Relaxed structures: CdCO3

One point defect at a time was put into CdCO3: C vacancy; O vacancy. The perfect cell has 30 atoms. Its lattice was held, and the atoms relaxed.

A neutral C vacancy in CdCO3 (R-3c), 30-atom cell, relaxed in PBEsol (VASP):
29
Lattice="2.4801 1.4319 5.3926 -4.9602 -2.8638 5.3926 0 -8.5914 0" pbc="T T T"
O -0.058 -2.577 0.942
O -1.309 -3.023 1.452
Cd 0.036 -5.387 2.528
O -0.618 -1.076 3.94
O 1.322 0.024 3.935
C 0.015 -8.532 3.975
O -0.593 -7.406 4.05
O -3.131 -5.42 4.028
O -3.6 -8.661 4.09
C -2.486 -4.308 4.089
O -1.19 -4.309 4.135
O -3.123 -3.176 4.113
Cd -2.472 -7.132 5.403
Cd -0.041 -2.804 5.383
C -2.555 -10.056 6.735
O -3.851 -9.994 6.713
O -1.858 -8.961 6.719
O 0.738 -6.869 6.728
O 0.706 -4.612 6.719
O -1.207 -5.775 6.825
C 0.085 -5.743 6.762
O -1.953 -2.614 6.76
O -3.957 -6.201 6.998
Cd -2.538 -4.427 8.112
Cd 0.016 -0.046 8.052
O -3.12 -8.227 9.319
C -2.412 -7.154 9.494
O -2.98 -6.014 9.693
Cd -2.533 -9.97 10.661

A neutral O vacancy in CdCO3 (R-3c), 30-atom cell, relaxed in PBEsol (VASP):
29
Lattice="2.4801 1.4319 5.3926 -4.9602 -2.8638 5.3926 0 -8.5914 0" pbc="T T T"
Cd -0.002 -8.544 0.018
C 0.248 -2.907 1.165
O -1.011 -3.085 1.31
Cd -2.426 -1.448 2.683
Cd -0.115 -5.847 2.84
O 1.77 -3.215 3.923
O 1.807 -5.453 3.979
O -3.096 -5.412 3.973
C -2.48 -4.282 4.016
O -1.182 -4.259 4.027
O -3.137 -3.163 4.032
O -3.709 -8.601 4.082
C -0.078 -8.589 4.121
O -0.66 -1.162 4.083
O 1.225 0.048 4.107
O -0.787 -7.521 4.156
Cd 0.006 -2.872 5.397
Cd -2.969 -7.068 5.705
O -4.243 -4.576 6.727
O 0.658 -4.609 6.725
O -3.789 -9.934 6.76
C -2.486 -9.935 6.761
O -1.845 -8.811 6.751
O 0.639 -6.843 6.778
O -1.306 -5.7 6.769
C -0.023 -5.726 6.758
O -1.838 -2.463 6.765
Cd -2.491 -4.216 8.138
C -2.514 -7.182 9.381
